LiMnNi4O8 (I-4m2)

The starting structure is that of MgMn5O8 (I-4m2), with the Mn on one of its sites replaced by Ni, and Mg replaced by Li.

VASP relaxed the atoms and the lattice in PBE+U, with PBE PAW potentials (Li_sv, O, Mn_pv, Ni_pv), a 520 eV cutoff, Gaussian smearing of 0.05 eV, U = 3.9 eV on Mn d, U = 6.2 eV on Ni d and 5×5×5 k-points along the computed cell's own vectors. r2SCAN was run once at that geometry, with no U, from the same starting spins. The spins are collinear and spin–orbit coupling is left out, so no moment has an orbital part. An atom's moment is the part within a sphere round it, so the atoms' moments needn't add up to the cell's. In a test, such moments on V to Ni lay typically 0.2 to 0.4 μB from measured ordered moments. In a test, a search of spin orders like the one below ended with antiparallel spins for three in four known antiferromagnets, and with parallel ones for seven in eight ferromagnets.

Computing times, on virtual CPUs of a shared server
Method | k-points | Work | Runs | Total CPU time
PBE+U (VASP) | 5×5×5 | 1 cell of 14 atoms, relaxed | 12 | 3.4 h
r2SCAN (VASP) | 5×5×5 | 1 cell of 14 atoms, fixed geometry | 1 | 24 min
A total includes any relaxation, mostly from another method's geometry, and further runs for band edges, spin states, other properties or references, whose cells and meshes can differ.

In a metal, r2SCAN tends to overstate moments. The PBE+U formation energy is against the pure elements, each relaxed by the same method but with no U on Mn or Ni. It includes the fitted corrections of Wang et al. (2021) that the Materials Project uses: −0.687 eV for each O, −1.668 eV for each Mn and −2.541 eV for each Ni. In a test on known compounds, such values lay typically 0.05 eV per atom from measured enthalpies, and over 0.18 in one case of ten. It doesn't show whether the crystal is stable against other compounds.

Net spin moment of the 14-atom cell: PBE+U gives 8.00 μB, r2SCAN gives 8.00 μB
Formation energy: PBE+U gives −1.286 eV/atom
Volume: PBE+U gives 10.18 Å³ per atom

In PBE+U the state given has parallel spins, and no gap or one of under 0.1 eV. Its spins started with sizes of 5 μB on Mn and 3 μB on Ni. The crystal was first relaxed from a start with parallel spins, and two other patterns of signs were then tried at that geometry. The first state is the one given. The nearest other had antiparallel spins that don't cancel, with a net moment of 4.07 μB for this cell, and lay 55 meV per atom of Mn or Ni above it. An order that wasn't tried may lie lower. The relaxation kept the symmetry of the atoms and their starting spins. Any distortions of under 0.02 Å were then averaged out.

The crystal is tetragonal, I-4m2 (No. 119), with a = 5.760 Å, c = 8.589 Å. These and the sites are of the conventional cell, and the computed one has 14 atoms.

Element | Site | Position | Spin moment in PBE+U (μB) | Spin moment in r2SCAN (μB)
Li | 2d | 1/2, 0, 1/4 | 0.00 | 0.00
O | 8i | 0.2225, 0, 0.3844 | −0.17 | 0.06
O | 8i | 0, 0.2766, 0.1332 | −0.17 | −0.04
Mn | 2a | 0, 0, 0 | 4.22 | 4.03
Ni | 8i | 0, 0.2461, 0.3770 | 1.28 | 0.89